Relaxed structures: Co3NiB2

In Co3NiB2, one Co atom in 18 (site 3 of 3) was replaced by Fe, Cu or Ga. All runs used one cell of 36 atoms, in which the atoms and the lattice relaxed.

Fe substituting for Co (site 3 of 3) in Co3NiB2 (Cmmm), 1 in 18, spin-polarized, relaxed in PBEsol:
{"group": "Cmm2", "cell": {"a": 6.974, "b": 12.518, "c": 6.94}, "sites": [["B", "4c", 0.25, 0.25, 0.2509], ["B", "4c", 0.25, 0.25, 0.7499], ["B", "8f", 0.2478, 0.415, 0.2509], ["B", "8f", 0.2498, 0.0835, 0.7495], ["Co", "2a", 0, 0, 0.8331], ["Co", "4d", 0.1645, 0, 0.4968], ["Co", "4d", 0.1695, 0.5, 0], ["Co", "4e", 0, 0.3328, 0.1652], ["Co", "4e", 0, 0.3335, 0.8359], ["Co", "8f", 0.1644, 0.3333, 0.5014], ["Co", "8f", 0.1678, 0.1666, 0.0001], ["Fe", "2a", 0, 0, 0.1632], ["Ni", "2b", 0, 0.5, 0.3311], ["Ni", "2b", 0, 0.5, 0.6679], ["Ni", "4e", 0, 0.1664, 0.332], ["Ni", "4e", 0, 0.167, 0.668]]}

Cu substituting for Co (site 3 of 3) in Co3NiB2 (Cmmm), 1 in 18, spin-polarized, relaxed in PBEsol:
{"group": "Cmm2", "cell": {"a": 6.983, "b": 12.513, "c": 6.938}, "sites": [["B", "4c", 0.25, 0.25, 0.2518], ["B", "4c", 0.25, 0.25, 0.7497], ["B", "8f", 0.2454, 0.4151, 0.2516], ["B", "8f", 0.2478, 0.0805, 0.75], ["Co", "2a", 0, 0, 0.8267], ["Co", "4d", 0.1657, 0, 0.496], ["Co", "4d", 0.1661, 0.5, 0.0022], ["Co", "4e", 0, 0.3321, 0.1646], ["Co", "4e", 0, 0.334, 0.8352], ["Co", "8f", 0.1647, 0.3334, 0.5023], ["Co", "8f", 0.169, 0.1667, 0.9993], ["Cu", "2a", 0, 0, 0.1615], ["Ni", "2b", 0, 0.5, 0.3309], ["Ni", "2b", 0, 0.5, 0.6673], ["Ni", "4e", 0, 0.1656, 0.3323], ["Ni", "4e", 0, 0.1676, 0.6687]]}

Ga substituting for Co (site 3 of 3) in Co3NiB2 (Cmmm), 1 in 18, spin-polarized, relaxed in PBEsol:
{"group": "Cmm2", "cell": {"a": 7.026, "b": 12.515, "c": 6.937}, "sites": [["B", "4c", 0.25, 0.25, 0.2529], ["B", "4c", 0.25, 0.25, 0.7512], ["B", "8f", 0.2353, 0.4075, 0.2546], ["B", "8f", 0.2486, 0.0817, 0.7494], ["Co", "2a", 0, 0, 0.8246], ["Co", "4d", 0.1675, 0, 0.4905], ["Co", "4d", 0.1678, 0.5, 0.003], ["Co", "4e", 0, 0.3293, 0.1642], ["Co", "4e", 0, 0.3339, 0.836], ["Co", "8f", 0.1641, 0.3327, 0.5058], ["Co", "8f", 0.168, 0.1668, 0.9988], ["Ga", "2a", 0, 0, 0.1526], ["Ni", "2b", 0, 0.5, 0.3283], ["Ni", "2b", 0, 0.5, 0.667], ["Ni", "4e", 0, 0.1618, 0.3309], ["Ni", "4e", 0, 0.1677, 0.668]]}
